NbTa2P3 (Amm2)

NbTa2P3 was built from NbMo2P3 (Amm2; itself made from MoP by substitution) by replacing Mo by Ta.

We optimised the atoms and lattice with plane-wave PBE in Quantum ESPRESSO, keeping the symmetry. For comparison we relaxed it with the machine-learned potential PET-MAD-S 1.6.

Computing times, on virtual CPUs of a shared server
Method | k-points | One run
PBE (Quantum ESPRESSO) | 12×12×12 | 2.1 min on 12 CPUs
LAK (VASP) | 12×12×12 | not given
PET-MAD-S 1.6 | n/a | under 1 s on 1 CPU
One run is the wall time to compute the 6-atom cell from scratch, at fixed geometry with those k-points, plus any analysis of its bands, orbitals and charges, which differs between methods.

The density of states is a broadened average over interpolated bands, and can be 20% or more from the value at the Fermi level itself. The formation energy's elemental references include orthorhombic P.

The crystal is orthorhombic (Amm2). Its primitive cell in extended XYZ format, in Å:
6
Lattice="-3.3366 0 0 0 3.3214 0 0 -1.6607 -8.6305" pbc="T T T"
P -1.668 1.661 -6.711
P -1.668 0 -3.836
P -1.668 1.661 -0.96
Nb 0 1.661 -2.88
Ta 0 1.661 -8.629
Ta 0 0 -5.752

Property | PBE | PET-MAD-S 1.6
Formation energy (eV/atom) | −0.979 | −1.046
Volume per atom (Å³) | 15.94 | 15.81
Bulk modulus (GPa) | n/a | 169
Density of states at E_F (states/eV per atom) | 0.17 | n/a

It has no band gap in PBE, and the states at the Fermi level are mainly Ta d and Nb d.

At 0 K, PET-MAD-S 1.6 finds no imaginary vibration in a supercell of 24 atoms.